Relaxed structures: CuInSe2

In CuInSe2, every In atom was replaced by Al, Ga or Tl. Each began in the structure of CuInSe2, and the atoms and the lattice relaxed within its symmetry.

CuInSe2 (P-4m2), relaxed in LDA (GPAW):
{"group": "P-4m2", "cell": {"a": 4.052, "c": 5.673}, "sites": [["Cu", "1a", 0, 0, 0], ["In", "1c", 0.5, 0.5, 0.5], ["Se", "2g", 0, 0.5, 0.2165]]}

CuInSe2 (P-4m2), relaxed in rMS-RPBEl (VASP):
{"group": "P-4m2", "cell": {"a": 4.162, "c": 5.803}, "sites": [["Cu", "1a", 0, 0, 0], ["In", "1c", 0.5, 0.5, 0.5], ["Se", "2g", 0, 0.5, 0.2189]]}

CuAlSe2 (P-4m2), relaxed in LDA (GPAW):
{"group": "P-4m2", "cell": {"a": 3.873, "c": 5.517}, "sites": [["Al", "1c", 0.5, 0.5, 0.5], ["Cu", "1a", 0, 0, 0], ["Se", "2g", 0, 0.5, 0.243]]}

CuAlSe2 (P-4m2), relaxed in rMS-RPBEl (VASP):
{"group": "P-4m2", "cell": {"a": 3.943, "c": 5.649}, "sites": [["Al", "1c", 0.5, 0.5, 0.5], ["Cu", "1a", 0, 0, 0], ["Se", "2g", 0, 0.5, 0.2471]]}

CuGaSe2 (P-4m2), relaxed in r2SCAN (VASP):
{"group": "P-4m2", "cell": {"a": 3.932, "c": 5.644}, "sites": [["Cu", "1a", 0, 0, 0], ["Ga", "1c", 0.5, 0.5, 0.5], ["Se", "2g", 0, 0.5, 0.2427]]}

CuGaSe2 (P-4m2), relaxed in rMS-RPBEl (VASP):
{"group": "P-4m2", "cell": {"a": 3.966, "c": 5.656}, "sites": [["Cu", "1a", 0, 0, 0], ["Ga", "1c", 0.5, 0.5, 0.5], ["Se", "2g", 0, 0.5, 0.2403]]}

CuTlSe2 (P-4m2), relaxed in LDA (GPAW):
{"group": "P-4m2", "cell": {"a": 4.106, "c": 5.751}, "sites": [["Cu", "1a", 0, 0, 0], ["Se", "2g", 0, 0.5, 0.2044], ["Tl", "1c", 0.5, 0.5, 0.5]]}

CuTlSe2 (P-4m2), relaxed in rMS-RPBEl (VASP):
{"group": "P-4m2", "cell": {"a": 4.219, "c": 5.892}, "sites": [["Cu", "1a", 0, 0, 0], ["Se", "2g", 0, 0.5, 0.2057], ["Tl", "1c", 0.5, 0.5, 0.5]]}

CuTlSe2 (P-4m2), held on the lattice of CuInSe2, relaxed in r2SCAN (VASP):
{"group": "P-4m2", "cell": {"a": 4.126, "c": 5.778}, "sites": [["Cu", "1a", 0, 0, 0], ["Se", "2g", 0, 0.5, 0.2061], ["Tl", "1c", 0.5, 0.5, 0.5]]}

CuTlSe2 (P-4m2), held on the lattice of CuInSe2, relaxed in PBEsol (VASP):
{"group": "P-4m2", "cell": {"a": 4.103, "c": 5.737}, "sites": [["Cu", "1a", 0, 0, 0], ["Se", "2g", 0, 0.5, 0.2036], ["Tl", "1c", 0.5, 0.5, 0.5]]}

CuTlSe2 (P-4m2), held on the lattice of CuInSe2, relaxed in LDA (GPAW):
{"group": "P-4m2", "cell": {"a": 4.052, "c": 5.673}, "sites": [["Cu", "1a", 0, 0, 0], ["Se", "2g", 0, 0.5, 0.2043], ["Tl", "1c", 0.5, 0.5, 0.5]]}

CuTlSe2 (P-4m2), held on the lattice of CuInSe2, relaxed in rMS-RPBEl (VASP):
{"group": "P-4m2", "cell": {"a": 4.162, "c": 5.804}, "sites": [["Cu", "1a", 0, 0, 0], ["Se", "2g", 0, 0.5, 0.2052], ["Tl", "1c", 0.5, 0.5, 0.5]]}
